Relaxed structures: Ag2Al

In Ag2Al, every Ag atom was replaced by Cu, Au or Hg. Each began in the structure of Ag2Al, and the atoms and the lattice relaxed within its symmetry.

Ag2Al (P21/m), relaxed in PBEsol (our DFT code):
{"group": "P2_1/m", "cell": {"a": 4.733, "b": 3.013, "c": 7.136, "beta": 106.96}, "sites": [["Ag", "2e", 0.0366, 0.75, 0.3407], ["Ag", "2e", 0.2534, 0.75, 0.0031], ["Al", "2e", 0.482, 0.75, 0.6767]]}

Ag2Al (P21/m), relaxed in LDA (VASP):
{"group": "P2_1/m", "cell": {"a": 4.666, "b": 3.0, "c": 7.059, "beta": 107.05}, "sites": [["Ag", "2e", 0.0375, 0.75, 0.3414], ["Ag", "2e", 0.2523, 0.75, 0.0016], ["Al", "2e", 0.4836, 0.75, 0.6785]]}

Ag2Al (P21/m), relaxed in N12 (VASP):
{"group": "P2_1/m", "cell": {"a": 4.86, "b": 2.972, "c": 7.19, "beta": 106.56}, "sites": [["Ag", "2e", 0.0321, 0.75, 0.3378], ["Ag", "2e", 0.2558, 0.75, 0.0077], ["Al", "2e", 0.478, 0.75, 0.6697]]}

Ag2Al (P21/m), relaxed in HISS (our DFT code):
{"group": "P2_1/m", "cell": {"a": 4.848, "b": 3.003, "c": 7.233, "beta": 106.66}, "sites": [["Ag", "2e", 0.0292, 0.75, 0.3379], ["Ag", "2e", 0.2563, 0.75, 0.0076], ["Al", "2e", 0.4812, 0.75, 0.6705]]}

Ag2Al (P21/m), relaxed in HSE06 (our DFT code):
{"group": "P2_1/m", "cell": {"a": 4.847, "b": 3.011, "c": 7.238, "beta": 106.74}, "sites": [["Ag", "2e", 0.0323, 0.75, 0.3388], ["Ag", "2e", 0.256, 0.75, 0.007], ["Al", "2e", 0.4804, 0.75, 0.6719]]}

Cu2Al (P21/m), unstable to distortion according to a learned potential, relaxed in PBEsol (our DFT code):
{"group": "P2_1/m", "cell": {"a": 4.055, "b": 2.992, "c": 6.361, "beta": 105.67}, "sites": [["Al", "2e", 0.1368, 0.75, 0.6928], ["Cu", "2e", 0.2574, 0.25, 0.0198], ["Cu", "2e", 0.3719, 0.75, 0.3447]]}

Cu2Al (P21/m), unstable to distortion according to a learned potential, relaxed in r2SCAN (our DFT code):
{"group": "P2_1/m", "cell": {"a": 4.062, "b": 2.994, "c": 6.38, "beta": 105.78}, "sites": [["Al", "2e", 0.1301, 0.75, 0.6915], ["Cu", "2e", 0.2575, 0.25, 0.0188], ["Cu", "2e", 0.3791, 0.75, 0.3439]]}

Cu2Al (P21/m), unstable to distortion according to a learned potential, relaxed in HSE06 (our DFT code):
{"group": "P2_1/m", "cell": {"a": 4.029, "b": 3.106, "c": 6.407, "beta": 106.64}, "sites": [["Al", "2e", 0.1159, 0.75, 0.6893], ["Cu", "2e", 0.2566, 0.25, 0.0155], ["Cu", "2e", 0.3933, 0.75, 0.3421]]}

Au2Al (P21/m), relaxed in PBEsol (our DFT code):
{"group": "P2_1/m", "cell": {"a": 4.341, "b": 3.625, "c": 6.715, "beta": 107.47}, "sites": [["Al", "2e", 0.1581, 0.75, 0.7049], ["Au", "2e", 0.2638, 0.25, 0.0191], ["Au", "2e", 0.2931, 0.75, 0.3627]]}

Au2Al (P21/m), relaxed in N12 (VASP):
{"group": "P2_1/m", "cell": {"a": 4.456, "b": 3.462, "c": 6.893, "beta": 108.61}, "sites": [["Al", "2e", 0.1727, 0.75, 0.695], ["Au", "2e", 0.2608, 0.25, 0.0108], ["Au", "2e", 0.2912, 0.75, 0.3564]]}

Au2Al (P21/m), relaxed in r2SCAN (our DFT code):
{"group": "P2_1/m", "cell": {"a": 4.394, "b": 3.703, "c": 6.702, "beta": 107.99}, "sites": [["Al", "2e", 0.15, 0.75, 0.7115], ["Au", "2e", 0.2699, 0.25, 0.0273], ["Au", "2e", 0.2819, 0.75, 0.3696]]}

Au2Al (P21/m), relaxed in HSE06 (our DFT code):
{"group": "P2_1/m", "cell": {"a": 4.403, "b": 3.59, "c": 6.802, "beta": 107.51}, "sites": [["Al", "2e", 0.1632, 0.75, 0.703], ["Au", "2e", 0.2613, 0.25, 0.0136], ["Au", "2e", 0.2905, 0.75, 0.3622]]}

Hg2Al (P21/m), unstable to distortion according to a learned potential, relaxed in LDA (VASP):
{"group": "P2_1/m", "cell": {"a": 4.661, "b": 3.016, "c": 9.096, "beta": 104.83}, "sites": [["Al", "2e", 0.4314, 0.25, 0.3667], ["Hg", "2e", 0.0923, 0.25, 0.6815], ["Hg", "2e", 0.2869, 0.75, 0.0741]]}

Hg2Al (P21/m), unstable to distortion according to a learned potential, relaxed in N12 (VASP):
{"group": "P2_1/m", "cell": {"a": 4.936, "b": 3.07, "c": 8.91, "beta": 106.04}, "sites": [["Al", "2e", 0.0679, 0.75, 0.6333], ["Hg", "2e", 0.216, 0.25, 0.9319], ["Hg", "2e", 0.4096, 0.75, 0.3211]]}

Hg2Al (P21/m), unstable to distortion according to a learned potential, relaxed in r2SCAN (our DFT code) (doubtful: it relaxed to a cell whose proportions differ from the given one's by over 8%):
{"group": "P2_1/m", "cell": {"a": 4.658, "b": 3.046, "c": 9.74, "beta": 103.63}, "sites": [["Al", "2e", 0.4371, 0.25, 0.375], ["Hg", "2e", 0.0897, 0.25, 0.6792], ["Hg", "2e", 0.2905, 0.75, 0.0815]]}

Hg2Al (P21/m), unstable to distortion according to a learned potential, relaxed in HISS (our DFT code):
{"group": "P2_1/m", "cell": {"a": 4.642, "b": 3.088, "c": 9.478, "beta": 103.63}, "sites": [["Al", "2e", 0.4388, 0.25, 0.3727], ["Hg", "2e", 0.0891, 0.25, 0.6833], ["Hg", "2e", 0.288, 0.75, 0.077]]}

Hg2Al (P21/m), unstable to distortion according to a learned potential, relaxed in HSE06 (our DFT code) (doubtful: it relaxed to a cell whose proportions differ from the given one's by over 8%):
{"group": "P2_1/m", "cell": {"a": 5.071, "b": 2.909, "c": 9.432, "beta": 105.58}, "sites": [["Al", "2e", 0.0672, 0.75, 0.6318], ["Hg", "2e", 0.2124, 0.25, 0.9243], ["Hg", "2e", 0.4128, 0.75, 0.3272]]}

Hg2Al (P21/m), held on the lattice of Ag2Al, relaxed in PBEsol (our DFT code):
{"group": "P2_1/m", "cell": {"a": 4.733, "b": 3.013, "c": 7.136, "beta": 106.96}, "sites": [["Al", "2e", 0.4808, 0.75, 0.6479], ["Hg", "2e", 0.014, 0.25, 0.6745], ["Hg", "2e", 0.2721, 0.75, 0.0354]]}

Hg2Al (P21/m), held on the lattice of Ag2Al, relaxed in N12 (VASP):
{"group": "P2_1/m", "cell": {"a": 4.861, "b": 2.97, "c": 7.191, "beta": 106.54}, "sites": [["Al", "2e", 0.493, 0.75, 0.6424], ["Hg", "2e", 0.0418, 0.25, 0.68], ["Hg", "2e", 0.2742, 0.75, 0.0454]]}

Hg2Al (P21/m), held on the lattice of Ag2Al, relaxed in r2SCAN (our DFT code):
{"group": "P2_1/m", "cell": {"a": 4.803, "b": 2.999, "c": 7.209, "beta": 106.8}, "sites": [["Al", "2e", 0.4802, 0.75, 0.6439], ["Hg", "2e", 0.0234, 0.25, 0.6772], ["Hg", "2e", 0.2752, 0.75, 0.0425]]}

Hg2Al (P21/m), held on the lattice of Ag2Al, relaxed in HSE06 (our DFT code):
{"group": "P2_1/m", "cell": {"a": 4.847, "b": 3.01, "c": 7.24, "beta": 106.76}, "sites": [["Al", "2e", 0.4805, 0.75, 0.6438], ["Hg", "2e", 0.023, 0.25, 0.6772], ["Hg", "2e", 0.2746, 0.75, 0.0416]]}
